Relaxed structures: Bi2AsTe

Films of Bi2AsTe with (10-10) faces were cut to different thicknesses. Each has the bulk's composition, and bare surfaces. Indices refer to the conventional cell of the ordered crystal (R-3m). On the cubic axes of the simpler crystal in which As and Te aren't told apart, (10-10) is of the type {211}. The in-plane lattice was held at the bulk's, and all atoms relaxed.

The (10-10) surface of Bi2AsTe (R-3m), 3.9 Å film, relaxed in r2SCAN:
12
Lattice="4.5131 0 0 0 20.4998 0 0 0 15.5885" pbc="T T F"
Te 2.257 17.145 6.082
Bi 2.257 1.506 6.744
As 2.257 7.129 6.923
Bi 0 19.396 6.979
Bi 2.257 12.029 7.37
Te 0 3.417 7.794
As 0 13.667 7.794
Bi 2.257 15.304 8.218
Bi 0 7.937 8.609
As 2.257 20.204 8.665
Bi 2.257 5.327 8.845
Te 2.257 10.188 9.507

The (10-10) surface of Bi2AsTe (R-3m), 3.9 Å film, relaxed in PBEsol:
12
Lattice="4.4836 0 0 0 20.1345 0 0 0 15.5885" pbc="T T F"
Te 2.242 16.897 6.047
Bi 2.242 1.492 6.729
As 2.242 7.011 6.926
Bi 0 19.07 6.97
Bi 2.242 11.785 7.408
Te 0 3.356 7.794
As 0 13.423 7.794
Bi 2.242 15.061 8.181
Bi 0 7.776 8.619
As 2.242 19.835 8.662
Bi 2.242 5.219 8.86
Te 2.242 9.949 9.541

The (10-10) surface of Bi2AsTe (R-3m), 5.2 Å film, relaxed in r2SCAN:
16
Lattice="4.5131 0 0 0 20.4998 0 0 0 16.8827" pbc="T T F"
As 2.257 6.359 6.808
Te 2.257 18.151 6.805
Bi 2.257 11.053 6.93
Bi 2.257 1.002 7.023
Te 0 3.341 7.192
As 0 12.848 7.159
Bi 0 8.018 7.429
Bi 2.257 14.969 8.435
Bi 0 19.198 8.448
Bi 2.257 5.649 9.453
As 2.257 0.819 9.724
Te 2.257 10.325 9.691
Bi 0 12.664 9.859
Bi 0 2.614 9.953
As 0 7.308 10.074
Te 0 16.015 10.077

The (10-10) surface of Bi2AsTe (R-3m), 5.2 Å film, relaxed in PBEsol:
16
Lattice="4.4836 0 0 0 20.1345 0 0 0 16.8827" pbc="T T F"
As 2.242 6.062 6.861
Bi 2.242 10.711 6.937
Te 2.242 17.86 6.914
Bi 2.242 1.043 7.06
As 0 12.547 7.132
Te 0 3.393 7.182
Bi 0 7.81 7.334
Bi 2.242 14.648 8.314
Bi 0 18.91 8.569
Bi 2.242 5.613 9.549
Te 2.242 10.03 9.701
As 2.242 0.876 9.751
Bi 0 12.38 9.823
Bi 0 2.712 9.946
As 0 7.361 10.022
Te 0 15.698 9.969

The (10-10) surface of Bi2AsTe (R-3m), 6.5 Å film, relaxed in r2SCAN:
20
Lattice="4.5131 0 0 0 20.4998 0 0 0 18.1769" pbc="T T F"
As 2.257 6.975 5.86
Bi 2.257 0.46 6.388
Te 0 2.696 6.665
Bi 0 8.477 6.825
Bi 2.257 4.737 7.544
Te 2.257 16.575 7.488
Bi 2.257 13.074 7.825
Bi 0 18.697 8.035
As 0 6.637 8.815
As 2.257 0 9.088
Te 2.257 10.25 9.088
As 0 13.863 9.362
Bi 0 1.802 10.142
Bi 2.257 7.426 10.352
Bi 2.257 15.763 10.633
Te 2.257 3.925 10.689
Bi 0 12.022 11.352
Te 0 17.803 11.512
Bi 2.257 20.04 11.789
As 2.257 13.525 12.316

The (10-10) surface of Bi2AsTe (R-3m), 6.5 Å film, relaxed in PBEsol:
20
Lattice="4.4836 0 0 0 20.1345 0 0 0 18.1769" pbc="T T F"
As 2.242 6.996 5.963
Bi 2.242 0.412 6.338
Te 0 2.564 6.772
Bi 0 8.514 6.93
Bi 2.242 4.694 7.524
Te 2.242 16.214 7.575
Bi 2.242 12.918 7.812
Bi 0 18.357 8.132
As 0 6.531 8.768
As 2.242 0 9.088
Te 2.242 10.067 9.088
As 0 13.604 9.409
Bi 0 1.777 10.045
Bi 2.242 7.217 10.365
Te 2.242 3.92 10.602
Bi 2.242 15.441 10.653
Bi 0 11.62 11.247
Te 0 17.571 11.405
Bi 2.242 19.722 11.839
As 2.242 13.138 12.214

The (10-10) surface of Bi2AsTe (R-3m), 7.8 Å film, relaxed in r2SCAN:
24
Lattice="4.5131 0 0 0 20.4998 0 0 0 19.4711" pbc="T T F"
Te 2.257 17.462 6.334
As 2.257 6.91 6.558
Bi 2.257 1.357 6.925
Bi 2.257 12.037 6.957
Bi 0 8.395 7.396
Te 0 3.219 7.53
Bi 0 19.015 7.54
As 0 13.38 8.012
Bi 2.257 5.467 8.932
Bi 2.257 15.339 8.908
Te 2.257 10.237 9.338
As 2.257 20.486 9.397
As 0 6.847 10.074
Te 0 17.096 10.133
Bi 0 1.367 10.539
Bi 0 11.994 10.563
As 2.257 13.953 11.459
Te 2.257 3.614 11.942
Bi 2.257 8.318 11.931
Bi 2.257 18.939 12.075
Bi 0 5.476 12.546
Bi 0 15.296 12.515
As 0 20.423 12.914
Te 0 9.871 13.137

The (10-10) surface of Bi2AsTe (R-3m), 7.8 Å film, relaxed in PBEsol:
24
Lattice="4.4836 0 0 0 20.1345 0 0 0 19.4711" pbc="T T F"
Te 2.242 17.461 6.239
Bi 2.242 1.454 6.631
As 2.242 6.441 6.87
Te 0 3.392 7.239
Bi 2.242 11.815 7.285
Bi 0 19.049 7.476
Bi 0 7.942 7.721
As 0 13.105 8.424
Bi 2.242 15.305 8.577
As 2.242 0.319 9.203
Bi 2.242 4.92 9.194
Te 2.242 9.859 9.531
Te 0 16.987 9.941
Bi 0 1.791 10.277
As 0 6.393 10.269
Bi 0 11.541 10.894
As 2.242 13.741 11.047
Bi 2.242 18.904 11.75
Bi 2.242 7.797 11.995
Te 2.242 3.319 12.233
Bi 0 15.031 12.187
As 0 0.27 12.601
Bi 0 5.257 12.84
Te 0 9.385 13.232
